Computed properties of Nb3InC (Cmcm)

This crystal was derived from Nb3SnC (Cmcm) by replacing Sn by In.

VASP relaxed the cell in r2SCAN, with PBE PAW potentials (C, Nb_sv, In_d), a 520 eV cutoff, Gaussian smearing of 0.1 eV. A copy was also relaxed with PBEsol (GPAW) and the machine-learned potential PET-OMat-S.

Computing times, on virtual CPUs of a shared Intel Xeon server
Method | k-points | One run
r2SCAN (VASP) | 11×11×4 | not given
PBEsol (GPAW) | 11×11×4 | 4 min on 8 CPUs
PET-OMat-S | n/a | under 1 s on 1 CPU
One run is the wall time to compute the 10-atom cell from scratch, at fixed geometry with those k-points, plus any analysis of its bands, orbitals and charges, which differs between methods.

The formation energy's elemental references include diamond-cubic C. The density of states is a broadened average over interpolated bands, and can be 20% or more from the value at the Fermi level itself.

The crystal is orthorhombic (Cmcm). Its primitive cell in JSON:
{"lattice_angstrom": [[-5.7535, 0.0, 1.6037], [5.7535, 0.0, 1.6037], [0.0, 8.8634, 0.0]], "species": ["C", "C", "Nb", "Nb", "Nb", "Nb", "Nb", "Nb", "In", "In"], "fractional": [[0.0, 0.0, 0.0], [0.0, 0.0, 0.5], [0.9692, 0.0308, 0.25], [0.0308, 0.9692, 0.75], [0.6218, 0.3782, 0.0323], [0.3782, 0.6218, 0.9677], [0.3782, 0.6218, 0.5323], [0.6218, 0.3782, 0.4677], [0.2536, 0.7464, 0.25], [0.7464, 0.2536, 0.75]]}

At 0 K, PET-OMat-S finds no imaginary vibration in a supercell of 80 atoms.

Method | Formation energy (eV/atom) | Volume per atom (Å³) | Bulk modulus (GPa) | Density of states at E_F (states/eV per atom)
r2SCAN | −0.390 | 16.36 | n/a | 0.51
PBEsol | −0.365 | 15.91 | n/a | 0.51
PET-OMat-S | −0.303 | 16.52 | 154 | n/a

It has no band gap in r2SCAN, and the states at the Fermi level are mainly Nb d.